Cubic Eu6Pd7Al16 from first principles

The starting structure is that of Sc6Pd7Al16 (Fm-3m), with Sc replaced by Eu.

VASP relaxed the atoms and the lattice in PBE+U, with PBE PAW potentials (Al, Pd, Eu), a 520 eV cutoff, Gaussian smearing of 0.1 eV, U = 6 eV on Eu f and 4×4×4 k-points along the computed cell's own vectors. The spins are collinear and spin–orbit coupling is left out, so no moment has an orbital part. An atom's moment is the part within a sphere round it, so the atoms' moments needn't add up to the cell's. In a test, a search of spin orders like the one below ended with antiparallel spins for three in four known antiferromagnets, and with parallel ones for seven in eight ferromagnets.

Computing times, on virtual CPUs of a shared server
Method | k-points | Work | Runs | Total CPU time
PBE+U (VASP) | 4×4×4 | 1 cell of 29 atoms, relaxed | 4 | 22 h
A total includes any relaxation, mostly from another method's geometry, and further runs for band edges, spin states, other properties or references, whose cells and meshes can differ.

The PBE+U formation energy is against the pure elements, each relaxed by the same method, and has no fitted corrections. In a test on known compounds, such values lay typically 0.05 eV per atom from measured enthalpies, and over 0.18 in one case of ten. It doesn't show whether the crystal is stable against other compounds.

The crystal is cubic, Fm-3m (No. 225), with a = 13.055 Å. These and the sites are of the conventional cell, and the computed one has 29 atoms.

Element | Site | Position | Spin moment in PBE+U (μB)
Al | 32f | 0.1203, 0.1203, 0.3797 | 0.00
Al | 32f | 0.1744, 0.1744, 0.1744 | 0.00
Pd | 4b | 0, 0, 1/2 | 0.01
Pd | 24d | 0, 1/4, 1/4 | 0.01
Eu | 24e | 0, 0, 0.2042 | 6.77

Net spin moment of the 29-atom cell: PBE+U gives 44.16 μB
Formation energy: PBE+U gives −0.597 eV/atom
Volume: PBE+U gives 19.18 Å³ per atom

In PBE+U the state given has parallel spins, and no gap or one of under 0.1 eV. Its spins started with sizes of 7 μB on Eu. The crystal was first relaxed from a start with parallel spins, and two other patterns of signs were then tried at that geometry. The first state is the one given. The nearest other had antiparallel spins that don't cancel, with a net moment of 29.29 μB for this cell, and lay 10 meV per atom of Eu above it. An order that wasn't tried may lie lower. The relaxation kept the symmetry of the atoms and their starting spins. Any distortions of under 0.02 Å were then averaged out.